Computed properties of In3AlAsSb3 (R3m)

The starting structure is that of InSb (Fm-3m), with 1/4 of the In replaced by Al and 1/4 of the Sb replaced by As in one ordered arrangement.

How was it computed?
The geometry is from PBEsol (VASP, 520 eV cutoff) under symmetry constraints. Values from the machine-learned potential PET-OMat-S follow a separate relaxation.

Computing times, on virtual CPUs of a shared server
Method | k-points | One run
PBEsol (VASP) | 11×11×11 | 2.2 min on 8 CPUs
PET-OMat-S | n/a | under 1 s on 1 CPU
One run is the wall time to compute the 8-atom cell from scratch, at fixed geometry with those k-points, plus any analysis of its bands, orbitals and charges, which differs between methods.

The density of states is a broadened average over interpolated bands, and can be 20% or more from the value at the Fermi level itself.

What does the calculation predict?
Property | PBEsol | PET-OMat-S
Formation energy (eV/atom) | −0.016 | 0.010
Volume per atom (Å³) | 25.10 | 26.26
Bulk modulus (GPa) | n/a | 51
Density of states at E_F (states/eV per atom) | 0.49 | n/a

It has no band gap in PBEsol.

What is known of its stability?
At 0 K, PET-OMat-S finds a vibration that is very soft or unstable.

Where are the atoms?
The crystal is trigonal (R3m). Its primitive cell in POSCAR format:
In3AlAsSb3
1.0
2.0166 3.4929 0
-2.0166 3.4929 0
-2.0166 1.1643 14.2513
Al As In Sb
1 1 3 3
Direct
0.5061 0.9877 0.5184
0.8686 0.2628 0.6058
0.9984 0.0033 0.9951
0.2423 0.5153 0.727
0.7545 0.491 0.2636
0.622 0.756 0.866
0.132 0.736 0.396
0.376 0.248 0.1281